GdRe2B2 (Fddd)

The starting structure is that of LaOs2B2 (Fddd), with La replaced by Gd, and Os replaced by Re.

Method
VASP relaxed the atoms and the lattice in PBE+U, with PBE PAW potentials (B, Gd, Re), a 520 eV cutoff, Gaussian smearing of 0.1 eV, U = 6 eV on Gd f and 6×6×6 k-points along the computed cell's own vectors. The spins are collinear and spin–orbit coupling is left out, so no moment has an orbital part. An atom's moment is the part within a sphere round it, so the atoms' moments needn't add up to the cell's. In a test, a search of spin orders like the one below ended with antiparallel spins for three in four known antiferromagnets, and with parallel ones for seven in eight ferromagnets.

Computing times, on virtual CPUs of a shared Intel Xeon server
Method | k-points | Work | Runs | Total CPU time
PBE+U (VASP) | 6×6×6 | 1 cell of 10 atoms, relaxed | 5 | 18 h
A total includes any relaxation, mostly from another method's geometry, and further runs for band edges, spin states, other properties or references, whose cells and meshes can differ.

The PBE+U formation energy is against the pure elements, each relaxed by the same method, and has no fitted corrections. In a test on known compounds, such values lay typically 0.05 eV per atom from measured enthalpies, and over 0.18 in one case of ten. It doesn't show whether the crystal is stable against other compounds.

Structure
The crystal is orthorhombic (Fddd). Its 10-atom cell in JSON:
{"lattice_angstrom": [[0.0, 4.5665, 4.7459], [3.5107, 0.0, 4.7459], [3.5107, 4.5665, 0.0]], "species": ["B", "B", "B", "B", "Gd", "Gd", "Re", "Re", "Re", "Re"], "fractional": [[0.2936, 0.7064, 0.2936], [0.7064, 0.2936, 0.7064], [0.5436, 0.9564, 0.5436], [0.9564, 0.5436, 0.9564], [0.0, 0.0, 0.0], [0.25, 0.25, 0.25], [0.634, 0.634, 0.366], [0.366, 0.366, 0.634], [0.616, 0.616, 0.884], [0.884, 0.884, 0.616]]}

Spin moments in μB, in the same order of atoms:
PBE+U: −0.01 −0.01 −0.01 −0.01 6.90 6.90 −0.04 −0.04 −0.04 −0.04

Results
Net spin moment of the 10-atom cell: PBE+U gives 14.14 μB
Formation energy: PBE+U gives −0.215 eV/atom
Volume: PBE+U gives 15.22 Å³ per atom

In PBE+U the state given has parallel spins, and no gap or one of under 0.1 eV. Its spins started with sizes of 7 μB on Gd. The crystal was first relaxed from a start with parallel spins, and two other patterns of signs were then tried at that geometry. The first state is the one given. The nearest other had antiparallel spins that cancel, and lay within 1 meV per atom of Gd of it, above or below. So small a difference leaves the true order open. The relaxation kept the symmetry of the atoms and their starting spins. Any distortions of under 0.02 Å were then averaged out.